Relaxed structures: ZnGeN2

The crystal structure of ZnGeN2 was changed from R3m to Pna21, P3m1 or P21/c. The composition was held, and the atoms and the lattice relaxed within each structure's symmetry.

ZnGeN2 (P3m1), relaxed in PBE (GPAW):
{"group": "P3m1", "cell": {"a": 3.214, "c": 5.358}, "sites": [["Ge", "1b", "1/3", "2/3", 0.9767], ["N", "1a", 0, 0, 0.1148], ["N", "1b", "1/3", "2/3", 0.6393], ["Zn", "1a", 0, 0, 0.5092]]}
